Relaxed structures: Hf2ZrO6

Hydrostatic pressure was applied to Hf2ZrO6. The atoms and the lattice relaxed at each pressure.

Hf2ZrO6 (P-3m1), at 5 GPa, relaxed in r2SCAN (VASP):
{"group": "P-3m1", "cell": {"a": 3.552, "c": 8.7}, "sites": [["Hf", "2d", "1/3", "2/3", 0.8349], ["O", "2c", 0, 0, 0.2471], ["O", "2d", "1/3", "2/3", 0.0828], ["O", "2d", "1/3", "2/3", 0.5857], ["Zr", "1b", 0, 0, 0.5]]}

Hf2ZrO6 (P-3m1), at 5 GPa, relaxed in PBE (VASP):
{"group": "P-3m1", "cell": {"a": 3.574, "c": 8.756}, "sites": [["Hf", "2d", "1/3", "2/3", 0.8346], ["O", "2c", 0, 0, 0.2476], ["O", "2d", "1/3", "2/3", 0.0829], ["O", "2d", "1/3", "2/3", 0.5853], ["Zr", "1b", 0, 0, 0.5]]}

Hf2ZrO6 (P-3m1), at 10 GPa, relaxed in r2SCAN (VASP):
{"group": "P-3m1", "cell": {"a": 3.532, "c": 8.652}, "sites": [["Hf", "2d", "1/3", "2/3", 0.8348], ["O", "2c", 0, 0, 0.2472], ["O", "2d", "1/3", "2/3", 0.0828], ["O", "2d", "1/3", "2/3", 0.5856], ["Zr", "1b", 0, 0, 0.5]]}

Hf2ZrO6 (P-3m1), at 10 GPa, relaxed in PBE (VASP):
{"group": "P-3m1", "cell": {"a": 3.553, "c": 8.703}, "sites": [["Hf", "2d", "1/3", "2/3", 0.8345], ["O", "2c", 0, 0, 0.2477], ["O", "2d", "1/3", "2/3", 0.0829], ["O", "2d", "1/3", "2/3", 0.5852], ["Zr", "1b", 0, 0, 0.5]]}

Hf2ZrO6 (P-3m1), at 15 GPa, relaxed in r2SCAN (VASP):
{"group": "P-3m1", "cell": {"a": 3.514, "c": 8.607}, "sites": [["Hf", "2d", "1/3", "2/3", 0.8348], ["O", "2c", 0, 0, 0.2473], ["O", "2d", "1/3", "2/3", 0.0829], ["O", "2d", "1/3", "2/3", 0.5856], ["Zr", "1b", 0, 0, 0.5]]}

Hf2ZrO6 (P-3m1), at 15 GPa, relaxed in PBE (VASP):
{"group": "P-3m1", "cell": {"a": 3.533, "c": 8.655}, "sites": [["Hf", "2d", "1/3", "2/3", 0.8345], ["O", "2c", 0, 0, 0.2478], ["O", "2d", "1/3", "2/3", 0.083], ["O", "2d", "1/3", "2/3", 0.5852], ["Zr", "1b", 0, 0, 0.5]]}
